Relaxed structures: InGa3Te2Se2

The amount of Sn in InGa3Te2Se2 was varied, by putting it in place of one In atom in cells of 72 and 32 atoms. In each cell the atoms and the lattice relaxed.

Sn substituting for In in InGa3Te2Se2 (P3m1), 11.1% Sn, relaxed in r2SCAN+D3(BJ):
{"group": "R3m", "cell": {"a": 11.976, "c": 49.877}, "sites": [["Ga", "3a", 0, 0, 0.1401], ["Ga", "3a", 0, 0, 0.4733], ["Ga", "3a", 0, 0, 0.8046], ["Ga", "9b", 0.1107, 0.5554, 0.6441], ["Ga", "9b", 0.1109, 0.5555, 0.0261], ["Ga", "9b", 0.111, 0.5555, 0.3594], ["Ga", "9b", 0.1111, 0.2221, 0.0261], ["Ga", "9b", 0.1111, 0.2222, 0.644], ["Ga", "9b", 0.1111, 0.5555, 0.9773], ["Ga", "18c", 0.0002, 0.333, 0.1399], ["In", "3a", 0, 0, 0.1925], ["In", "3a", 0, 0, 0.5256], ["In", "18c", 0.0009, 0.332, 0.1923], ["Se", "3a", 0, 0, 0.0471], ["Se", "3a", 0, 0, 0.3804], ["Se", "3a", 0, 0, 0.7138], ["Se", "9b", 0.2214, 0.4428, 0.552], ["Se", "9b", 0.222, 0.111, 0.5516], ["Se", "9b", 0.2221, 0.111, 0.2184], ["Se", "18c", 0, 0.3334, 0.3805], ["Sn", "3a", 0, 0, 0.8598], ["Te", "3a", 0, 0, 0.285], ["Te", "3a", 0, 0, 0.6183], ["Te", "3a", 0, 0, 0.9519], ["Te", "9b", 0.2204, 0.4409, 0.4469], ["Te", "9b", 0.2219, 0.1109, 0.1141], ["Te", "9b", 0.2222, 0.1111, 0.4474], ["Te", "18c", 0.0002, 0.3334, 0.6183]]}

Sn substituting for In in InGa3Te2Se2 (P3m1), 11.1% Sn, relaxed in PBE+D3(BJ):
{"group": "R3m", "cell": {"a": 12.021, "c": 48.915}, "sites": [["Ga", "3a", 0, 0, 0.1963], ["Ga", "3a", 0, 0, 0.5272], ["Ga", "3a", 0, 0, 0.8605], ["Ga", "9b", 0.222, 0.4439, 0.6899], ["Ga", "9b", 0.2221, 0.4442, 0.3067], ["Ga", "9b", 0.2222, 0.1111, 0.3566], ["Ga", "9b", 0.2222, 0.4444, 0.3568], ["Ga", "9b", 0.2222, 0.4444, 0.9732], ["Ga", "9b", 0.2222, 0.1111, 0.9732], ["Ga", "18c", 0.0014, 0.3342, 0.5273], ["In", "3a", 0, 0, 0.4737], ["In", "3a", 0, 0, 0.8068], ["In", "18c", 0.0029, 0.3351, 0.4737], ["Se", "3a", 0, 0, 0.2847], ["Se", "3a", 0, 0, 0.6183], ["Se", "3a", 0, 0, 0.9514], ["Se", "9b", 0.1109, 0.2219, 0.4467], ["Se", "9b", 0.1109, 0.2219, 0.7798], ["Se", "9b", 0.1111, 0.2222, 0.1135], ["Se", "18c", 0, 0.3335, 0.9514], ["Sn", "3a", 0, 0, 0.1402], ["Te", "3a", 0, 0, 0.0496], ["Te", "3a", 0, 0, 0.3832], ["Te", "3a", 0, 0, 0.7167], ["Te", "9b", 0.1074, 0.5537, 0.8877], ["Te", "9b", 0.1109, 0.2217, 0.8876], ["Te", "9b", 0.111, 0.222, 0.5542], ["Te", "18c", 0.0001, 0.3338, 0.7166]]}

Sn substituting for In in InGa3Te2Se2 (P3m1), 25% Sn, spin-polarized, relaxed in r2SCAN+D3(BJ):
{"group": "P3m1", "cell": {"a": 7.997, "c": 16.653}, "sites": [["Ga", "1a", 0, 0, 0.5848], ["Ga", "1c", "2/3", "1/3", 0.0678], ["Ga", "1c", "2/3", "1/3", 0.9217], ["Ga", "3d", 0.1667, 0.3333, 0.9218], ["Ga", "3d", 0.1667, 0.3334, 0.0678], ["Ga", "3d", 0.5011, 0.0021, 0.581], ["In", "3d", 0.0007, 0.5003, 0.4241], ["Se", "1a", 0, 0, 0.8589], ["Se", "1b", "1/3", "2/3", 0.3462], ["Se", "3d", 0.0004, 0.5002, 0.859], ["Se", "3d", 0.3439, 0.1719, 0.3425], ["Sn", "1a", 0, 0, 0.4171], ["Te", "1a", 0, 0, 0.1446], ["Te", "1b", "1/3", "2/3", 0.6562], ["Te", "3d", 0.0002, 0.5001, 0.1446], ["Te", "3d", 0.3382, 0.1691, 0.6601]]}

Sn substituting for In in InGa3Te2Se2 (P3m1), 25% Sn, spin-polarized, relaxed in PBE+D3(BJ):
{"group": "P3m1", "cell": {"a": 8.025, "c": 16.32}, "sites": [["Ga", "1a", 0, 0, 0.587], ["Ga", "1c", "2/3", "1/3", 0.0698], ["Ga", "1c", "2/3", "1/3", 0.9197], ["Ga", "3d", 0.1667, 0.3335, 0.9198], ["Ga", "3d", 0.1668, 0.3335, 0.0698], ["Ga", "3d", 0.5008, 0.0016, 0.5828], ["In", "3d", 0.0016, 0.5008, 0.422], ["Se", "1a", 0, 0, 0.8545], ["Se", "1b", "1/3", "2/3", 0.3405], ["Se", "3d", 0.0003, 0.5002, 0.8545], ["Se", "3d", 0.3428, 0.1714, 0.3378], ["Sn", "1a", 0, 0, 0.4158], ["Te", "1a", 0, 0, 0.1491], ["Te", "1b", "1/3", "2/3", 0.6612], ["Te", "3d", 0.0001, 0.5001, 0.1494], ["Te", "3d", 0.3387, 0.1693, 0.6648]]}
